Computed properties of K2SeF2Cl4 (I4/mmm)

The starting structure is a calculated one, made by putting other elements into a structure from the Materials Project or the Crystallography Open Database and relaxing it with the learned potential PET-OMat.

We optimised the atoms and lattice with plane-wave HSE06 in VASP, keeping the symmetry. For comparison we relaxed it with r2SCAN (VASP) and the machine-learned potential SevenNet-l3i5.

Computing times, on virtual CPUs of a shared AMD EPYC server
Method | k-points | One run
HSE06 (VASP) | 3×3×3 | 4.7 min on 12 CPUs
r2SCAN (VASP) | 5×5×5 | 6.5 min on 2 CPUs
MN15-L (VASP) | 5×5×5 | 30 min on 4 CPUs
TPSS (VASP) | 5×5×5 | 2.5 min on 16 CPUs
DD-RSH-CAM (VASP) | 3×3×3 | 2.8 min on 12 CPUs
HSE06+BSE (VASP) | 5×5×5 | 24 min on 16 CPUs
SevenNet-l3i5 | n/a | under 1 s on 1 CPU
One run is the wall time to compute the 9-atom cell from scratch, at fixed geometry with those k-points, plus any analysis of its bands, orbitals and charges, which differs between methods. One run of DD-RSH-CAM (VASP) leaves out the run for its permittivity. Semilocal runs correct the energies, forces and stresses of HSE06 (VASP) for a coarse k-mesh, and a single run's time leaves them out. The time of a method with +BSE in its name includes its semilocal bands and screening, but not the run whose gap it borrows.

A machine-learned potential finds that this structure, once disturbed, distorts and gains at least 21 meV per atom. The HSE06 k-mesh is coarse, which can put its gap about 0.05 eV off.

The crystal is tetragonal (I4/mmm). Its primitive cell in extended XYZ format, in Å:
9
Lattice="-3.5158 3.5158 4.5662 3.5158 -3.5158 4.5662 3.5158 3.5158 -4.5662" pbc="T T T"
F 0 0 1.896
F 0 0 7.237
Cl 1.705 1.705 0
Cl 1.811 1.811 4.566
Cl 1.811 -1.811 4.566
Cl -1.811 1.811 4.566
K 0 3.516 2.283
K 3.516 0 2.283
Se 0 0 0

K has 8 Cl at 3.38 Å; Se has 4 Cl at 2.41 and 2 F at 1.90 Å.

Property | HSE06 | r2SCAN | SevenNet-l3i5
Band gap (eV) | 3.42 | 2.67 | n/a
Formation energy (eV/atom) | −1.469 | −1.623 | −1.496
Volume per atom (Å³) | 25.09 | 23.83 | 25.47
Harmonic-mean electron mass (m_e) | 0.797 | 0.791 | n/a
Harmonic-mean hole mass (m_e) | 1.63 | 1.61 | n/a

In HSE06 the gap is indirect. The hybrid DD-RSH-CAM in the program VASP disagrees on the band gap, giving 4.81 eV. Excitons were added by the Bethe-Salpeter equation (HSE06+BSE, in VASP), on r2SCAN bands moved rigidly to the gap of HSE06. In tests, such excitons' binding energies lay 10 to 90% above those of published calculations. The ions are held still. In a polar crystal their screening weakens the real binding, at times severalfold if it is well under 1 eV. HSE06's gap is often 1 to 3 eV too narrow in a wide-gap crystal, and about 1 eV in a thin film, which puts the excitons too low by as much, and an index up to 15% too high. In HSE06+BSE, the lowest direct exciton's binding energy is 1.24 eV and the lowest bright exciton's energy is 2.48 eV. The binding energy counts from the smallest direct gap, and that exciton is bright.

At 0 K, SevenNet-l3i5 finds it unstable, with imaginary vibration at the zone centre (down to 57i cm⁻¹).